Hexagonal BaHfNi4Al6 from first principles

The starting structure is that of CeNi2Al3 (P6/mmm), with Ce replaced by equal parts of Ba and Hf in one ordered arrangement.

We optimised the atoms and lattice with plane-wave PBEsol in VASP, keeping the symmetry. For comparison we relaxed it with the machine-learned potential SevenNet-0.

Computing times, on virtual CPUs of a shared server
Method | k-points | One run
PBEsol (VASP) | 7×7×4 | 3.7 min on 1 CPU
r2SCAN (VASP) | 7×7×4 | 7.1 min on 2 CPUs
SevenNet-0 | n/a | under 1 s on 1 CPU
One run is the wall time to compute the 12-atom cell from scratch, at fixed geometry with those k-points, plus any analysis of its bands, orbitals and charges, which differs between methods.

The density of states is a broadened average over interpolated bands, and can be 20% or more from the value at the Fermi level itself. The properties listed below are for a state with no moment on Ni.

data_BaHfNi4Al6
_symmetry_space_group_name_H-M 'P6/mmm'
_symmetry_Int_Tables_number 191
_cell_length_a 5.271
_cell_length_b 5.271
_cell_length_c 7.932
_cell_angle_alpha 90
_cell_angle_beta 90
_cell_angle_gamma 120
loop_
_atom_site_label
_atom_site_fract_x
_atom_site_fract_y
_atom_site_fract_z
Al1 0 0.5 0.258
Ni1 0.3333 0.6667 0
Ni2 0.3333 0.6667 0.5
Ba1 0 0 0
Hf1 0 0 0.5

Property | Method and value
Formation energy (eV/atom) | PBEsol gives −0.361, SevenNet-0 gives −0.423
Volume per atom (Å³) | PBEsol gives 15.91, SevenNet-0 gives 16.29
Density of states within 0.4 eV of E_F (states/eV per atom) | PBEsol gives 0.59

It has no band gap in PBEsol.

At 0 K, SevenNet-0 finds it unstable, with imaginary vibration at the zone centre (down to 48i cm⁻¹).